Nb9Fe2Ni2Si (I4/mcm)

The starting structure is that of Nb9Ni4Ge (I4/mcm), with the Ni on one of its sites replaced by Fe, and Ge replaced by Si.

Method
VASP relaxed the atoms and the lattice in PBE, with PBE PAW potentials (Si, Fe_pv, Ni_pv, Nb_pv), a 520 eV cutoff, Gaussian smearing of 0.1 eV and 6×6×6 k-points along the computed cell's own vectors. The spins are collinear and spin–orbit coupling is left out, so no moment has an orbital part. An atom's moment is the part within a sphere round it, so the atoms' moments needn't add up to the cell's. In a test, such moments on V to Ni lay typically 0.2 to 0.4 μB from measured ordered moments. In a test, a search of spin orders like the one below ended with antiparallel spins for three in four known antiferromagnets, and with parallel ones for seven in eight ferromagnets.

Computing times, on virtual CPUs of a shared Intel Xeon server
Method | k-points | Work | Runs | Total CPU time
PBE (VASP) | 6×6×6 | 1 cell of 28 atoms, relaxed | 4 | 36 h
A total includes any relaxation, mostly from another method's geometry, and further runs for band edges, spin states, other properties or references, whose cells and meshes can differ.

The PBE formation energy is against the pure elements, each relaxed by the same method, and has no fitted corrections. In a test on known compounds, such values lay typically 0.05 eV per atom from measured enthalpies, and over 0.18 in one case of ten. It doesn't show whether the crystal is stable against other compounds.

Results
Net spin moment of the 28-atom cell: PBE gives 4.52 μB
Formation energy: PBE gives −0.207 eV/atom
Volume: PBE gives 15.75 Å³ per atom

In PBE the state given has parallel spins, and no gap or one of under 0.1 eV. Its spins started with sizes of 3 μB on Fe and 1.5 μB on Ni. The crystal was first relaxed from a start with parallel spins, and two other patterns of signs were then tried at that geometry. The first state is the one given. The nearest other had antiparallel spins that cancel, and lay 8 meV per atom of Fe above it. So small a difference leaves the true order open. The relaxation kept the symmetry of the atoms and their starting spins. Any distortions of under 0.02 Å were then averaged out.

Structure
The crystal is tetragonal (I4/mcm). Its 28-atom cell in POSCAR format:
Nb9Fe2Ni2Si
1.0
0 0 -5.0207
6.6277 -6.6277 -2.5104
-6.6277 -6.6277 2.5104
Si Fe Ni Nb
2 4 4 18
Direct
0.75 0 0
0.25 0 0
0.5 0 0.5
0 0 0.5
0.5 0.5 0
0 0.5 0
0.8683 0.5 0.2366
0.1317 0.5 0.7634
0.6317 0.2366 0.5
0.3683 0.7634 0.5
0.25 0.5 0.5
0.75 0.5 0.5
0.2061 0.2242 0.6364
0.7939 0.7758 0.3636
0.2939 0.6364 0.2242
0.7061 0.3636 0.7758
0.4303 0.3636 0.2242
0.5697 0.6364 0.7758
0.9303 0.7758 0.6364
0.0697 0.2242 0.3636
0.4158 0.923 0.7547
0.5842 0.077 0.2453
0.0842 0.7547 0.923
0.9158 0.2453 0.077
0.3388 0.2453 0.923
0.6612 0.7547 0.077
0.8388 0.077 0.7547
0.1612 0.923 0.2453

Spin moments in μB, in the same order of atoms:
PBE: 0.00 0.00 1.38 1.38 1.38 1.38 −0.02 −0.02 −0.02 −0.02 0.02 0.02 −0.05 −0.05 −0.05 −0.05 −0.05 −0.05 −0.05 −0.05 −0.05 −0.05 −0.05 −0.05 −0.05 −0.05 −0.05 −0.05